Relaxed structures: IrSbS

In IrSbS, a fraction x of the Sb atoms was replaced by As. Every composition used one cell of 12 atoms with 4 of these sites, and the atoms and the lattice relaxed.

IrSbS (P213), relaxed in HSE06 (VASP):
{"group": "P2_13", "cell": {"a": 6.035}, "sites": [["Ir", "4a", 0.013, 0.013, 0.013], ["S", "4a", 0.116, 0.884, 0.384], ["Sb", "4a", 0.1222, 0.6222, 0.8778]]}

IrSbS (P213), relaxed in PBEsol (GPAW):
{"group": "P2_13", "cell": {"a": 6.017}, "sites": [["Ir", "4a", 0.015, 0.015, 0.015], ["S", "4a", 0.1169, 0.8831, 0.3831], ["Sb", "4a", 0.1238, 0.6238, 0.8762]]}

Ir4Sb3AsS4 (R3), relaxed in PBEsol (GPAW):
{"group": "R3", "cell": {"a": 8.384, "c": 10.441}, "sites": [["As", "3a", 0, 0, 0.3794], ["Ir", "3a", 0, 0, 0.0144], ["Ir", "9b", 0.1516, 0.8175, 0.3297], ["S", "3a", 0, 0, 0.6111], ["S", "9b", 0.0899, 0.6754, 0.795], ["Sb", "9b", 0.0018, 0.2517, 0.8737]]}

Ir4Sb3AsS4 (R3), relaxed in r2SCAN (VASP):
{"group": "R3", "cell": {"a": 8.465, "c": 10.52}, "sites": [["As", "3a", 0, 0, 0.3807], ["Ir", "3a", 0, 0, 0.0116], ["Ir", "9b", 0.0018, 0.5136, 0.9974], ["S", "3a", 0, 0, 0.6101], ["S", "9b", 0.0903, 0.6759, 0.7951], ["Sb", "9b", 0.004, 0.2529, 0.8733]]}

Ir2SbAsS2 (P21), relaxed in HSE06 (VASP):
{"group": "P2_1", "cell": {"a": 5.913, "b": 5.914, "c": 5.922, "beta": 91.19}, "sites": [["As", "2a", 0.3833, 0.1183, 0.8685], ["Ir", "2a", 0.0023, 0.4899, 0.2336], ["Ir", "2a", 0.4862, 0.5068, 0.7498], ["S", "2a", 0.1171, 0.617, 0.8713], ["S", "2a", 0.3882, 0.3881, 0.3564], ["Sb", "2a", 0.1224, 0.8798, 0.3715]]}

Ir2SbAsS2 (P21), relaxed in r2SCAN (VASP):
{"group": "P2_1", "cell": {"a": 5.949, "b": 5.95, "c": 5.959, "beta": 91.21}, "sites": [["As", "2a", 0.3828, 0.1188, 0.869], ["Ir", "2a", 0.0009, 0.4909, 0.2343], ["Ir", "2a", 0.487, 0.5057, 0.7514], ["S", "2a", 0.1175, 0.6175, 0.8719], ["S", "2a", 0.3872, 0.3871, 0.3572], ["Sb", "2a", 0.1226, 0.8799, 0.3714]]}

Ir4SbAs3S4 (R3), relaxed in PBEsol (GPAW):
{"group": "R3", "cell": {"a": 8.314, "c": 9.986}, "sites": [["As", "9b", 0.0084, 0.2535, 0.8738], ["Ir", "3a", 0, 0, 0.006], ["Ir", "9b", 0.1679, 0.8225, 0.3304], ["S", "3a", 0, 0, 0.6205], ["S", "9b", 0.0894, 0.6836, 0.7946], ["Sb", "3a", 0, 0, 0.3772]]}

Ir4SbAs3S4 (R3), relaxed in r2SCAN (VASP):
{"group": "R3", "cell": {"a": 8.372, "c": 10.077}, "sites": [["As", "9b", 0.0103, 0.2544, 0.8731], ["Ir", "3a", 0, 0, 0.0033], ["Ir", "9b", 0.1699, 0.8258, 0.3312], ["S", "3a", 0, 0, 0.6202], ["S", "9b", 0.0899, 0.6847, 0.7949], ["Sb", "3a", 0, 0, 0.3788]]}

IrAsS (P213), relaxed in HSE06 (VASP):
{"group": "P2_13", "cell": {"a": 5.783}, "sites": [["As", "4a", 0.1166, 0.6166, 0.8834], ["Ir", "4a", 0.0041, 0.0041, 0.0041], ["S", "4a", 0.112, 0.888, 0.388]]}

IrAsS (P213), relaxed in PBEsol (GPAW):
{"group": "P2_13", "cell": {"a": 5.776}, "sites": [["As", "4a", 0.1184, 0.6184, 0.8816], ["Ir", "4a", 0.0055, 0.0055, 0.0055], ["S", "4a", 0.1137, 0.8863, 0.3863]]}
